Relaxed structures: Li2O

Shear strain was applied to Li2O between [001] and [110]. The strain is the decrease of the right angle between them, in hundredths of a radian. Only the atoms relaxed in the strained cells.

Li2O (Fm-3m), relaxed in OFR2 (VASP):
{"group": "Fm-3m", "cell": {"a": 4.564}, "sites": [["Li", "8c", 0.25, 0.25, 0.25], ["O", "4a", 0, 0, 0]]}

Li2O (Fm-3m), +2.25% shear strain between [001] and [110], relaxed in r2SCAN (our DFT code):
{"group": "C2/m", "cell": {"a": 5.541, "b": 3.233, "c": 3.234, "beta": 124.4}, "sites": [["Li", "4i", 0.2499, 0.5, 0.2502], ["O", "2a", 0, 0, 0]]}

Li2O (Fm-3m), +2.25% shear strain between [001] and [110], relaxed in r2SCAN+D3(BJ) (our DFT code):
{"group": "C2/m", "cell": {"a": 5.486, "b": 3.201, "c": 3.201, "beta": 124.4}, "sites": [["Li", "4i", 0.2499, 0.5, 0.2505], ["O", "2a", 0, 0, 0]]}

Li2O (Fm-3m), +2.25% shear strain between [001] and [110], relaxed in optB88-vdW (CP2K):
{"group": "C2/m", "cell": {"a": 5.602, "b": 3.269, "c": 3.269, "beta": 124.4}, "sites": [["Li", "4i", 0.2499, 0.5, 0.2502], ["O", "2a", 0, 0, 0]]}

Li2O (Fm-3m), +4.5% shear strain between [001] and [110], relaxed in r2SCAN (our DFT code):
{"group": "C2/m", "cell": {"a": 5.482, "b": 3.233, "c": 3.234, "beta": 123.54}, "sites": [["Li", "4i", 0.2495, 0.5, 0.2502], ["O", "2a", 0, 0, 0]]}

Li2O (Fm-3m), +4.5% shear strain between [001] and [110], relaxed in PBEsol (our DFT code):
{"group": "C2/m", "cell": {"a": 5.49, "b": 3.238, "c": 3.239, "beta": 123.54}, "sites": [["Li", "4i", 0.2495, 0.5, 0.2501], ["O", "2a", 0, 0, 0]]}

Li2O (Fm-3m), +4.5% shear strain between [001] and [110], relaxed in OFR2 (VASP):
{"group": "C2/m", "cell": {"a": 5.471, "b": 3.227, "c": 3.228, "beta": 123.54}, "sites": [["Li", "4i", 0.249, 0, 0.7471], ["O", "2a", 0, 0, 0]]}

Li2O (Fm-3m), +4.5% shear strain between [001] and [110], relaxed in r2SCAN+D3(BJ) (our DFT code):
{"group": "C2/m", "cell": {"a": 5.427, "b": 3.201, "c": 3.202, "beta": 123.54}, "sites": [["Li", "4i", 0.2495, 0.5, 0.2508], ["O", "2a", 0, 0, 0]]}

Li2O (Fm-3m), +4.5% shear strain between [001] and [110], relaxed in optB88-vdW (CP2K):
{"group": "C2/m", "cell": {"a": 5.542, "b": 3.269, "c": 3.27, "beta": 123.54}, "sites": [["Li", "4i", 0.2495, 0.5, 0.2502], ["O", "2a", 0, 0, 0]]}

Li2O (Fm-3m), +6.75% shear strain between [001] and [110], relaxed in r2SCAN (our DFT code):
{"group": "C2/m", "cell": {"a": 5.423, "b": 3.233, "c": 3.235, "beta": 122.67}, "sites": [["Li", "4i", 0.2489, 0.5, 0.25], ["O", "2a", 0, 0, 0]]}

Li2O (Fm-3m), +6.75% shear strain between [001] and [110], relaxed in PBEsol (our DFT code):
{"group": "C2/m", "cell": {"a": 5.431, "b": 3.238, "c": 3.24, "beta": 122.67}, "sites": [["Li", "4i", 0.2489, 0.5, 0.2499], ["O", "2a", 0, 0, 0]]}

Li2O (Fm-3m), +6.75% shear strain between [001] and [110], relaxed in LDA (VASP):
{"group": "C2/m", "cell": {"a": 5.338, "b": 3.183, "c": 3.185, "beta": 122.67}, "sites": [["Li", "4i", 0.2489, 0.5, 0.251], ["O", "2a", 0, 0, 0]]}

Li2O (Fm-3m), +6.75% shear strain between [001] and [110], relaxed in OFR2 (VASP):
{"group": "C2/m", "cell": {"a": 5.412, "b": 3.227, "c": 3.229, "beta": 122.67}, "sites": [["Li", "4i", 0.2489, 0, 0.7466], ["O", "2a", 0, 0, 0]]}

Li2O (Fm-3m), +6.75% shear strain between [001] and [110], relaxed in r2SCAN+D3(BJ) (our DFT code):
{"group": "C2/m", "cell": {"a": 5.369, "b": 3.201, "c": 3.203, "beta": 122.67}, "sites": [["Li", "4i", 0.2489, 0.5, 0.2509], ["O", "2a", 0, 0, 0]]}

Li2O (Fm-3m), +6.75% shear strain between [001] and [110], relaxed in optB88-vdW (CP2K):
{"group": "C2/m", "cell": {"a": 5.482, "b": 3.269, "c": 3.271, "beta": 122.67}, "sites": [["Li", "4i", 0.2489, 0.5, 0.2501], ["O", "2a", 0, 0, 0]]}
